Trigonal Mo8Se3Te from first principles

This crystal was modelled from Bi8Se3S (P3m1; itself made from Bi2Se by substitution) by replacing S by Te, then replacing Bi by Mo.

VASP relaxed the cell in r2SCAN+D3(BJ), with PBE PAW potentials (Se, Mo_sv, Te), a 450 eV cutoff, Gaussian smearing of 0.1 eV. A copy was also relaxed with PBE+D3(BJ) (VASP).

Computing times, on virtual CPUs of a shared server
Method | k-points | One run
r2SCAN+D3(BJ) (VASP) | 9×9×2 | 5.5 min on 2 CPUs
PBE+D3(BJ) (VASP) | 9×9×2 | 5.8 min on 1 CPU
r2SCAN (VASP) | 9×9×2 | 31 min on 2 CPUs
One run is the wall time to compute the 12-atom cell from scratch, at fixed geometry with those k-points, plus any analysis of its bands, orbitals and charges, which differs between methods.

The cell's proportions changed by 37% as it relaxed. A machine-learned potential finds that this structure, once disturbed, distorts and gains at least 43 meV per atom. The density of states is a broadened average over interpolated bands, and can be 20% or more from the value at the Fermi level itself.

data_Mo8Se3Te
_symmetry_space_group_name_H-M 'P3m1'
_symmetry_Int_Tables_number 156
_cell_length_a 3.148
_cell_length_b 3.148
_cell_length_c 24.032
_cell_angle_alpha 90
_cell_angle_beta 90
_cell_angle_gamma 120
loop_
_atom_site_label
_atom_site_fract_x
_atom_site_fract_y
_atom_site_fract_z
Te1 0 0 0.2077
Se1 0.6667 0.3333 0.7902
Se2 0.3333 0.6667 0.3692
Se3 0.3333 0.6667 0.6374
Mo1 0.6667 0.3333 0.5368
Mo2 0 0 0.4697
Mo3 0.6667 0.3333 0.2971
Mo4 0 0 0.7106
Mo5 0.6667 0.3333 0.0372
Mo6 0 0 0.9529
Mo7 0.3333 0.6667 0.1143
Mo8 0.3333 0.6667 0.8769

Method | Formation energy (eV/atom) | Volume per atom (Å³) | Density of states within 0.4 eV of E_F (states/eV per atom)
r2SCAN+D3(BJ) | 0.262 | 17.19 | 0.70
PBE+D3(BJ) | 0.223 | 16.76 | 0.80

It has no band gap in r2SCAN+D3(BJ), and the states at the Fermi level are mainly Mo d. The tight-binding model GFN1-xTB has no result, as it relaxes the crystal to another structure.

In r2SCAN+D3(BJ) it is unstable against its elements.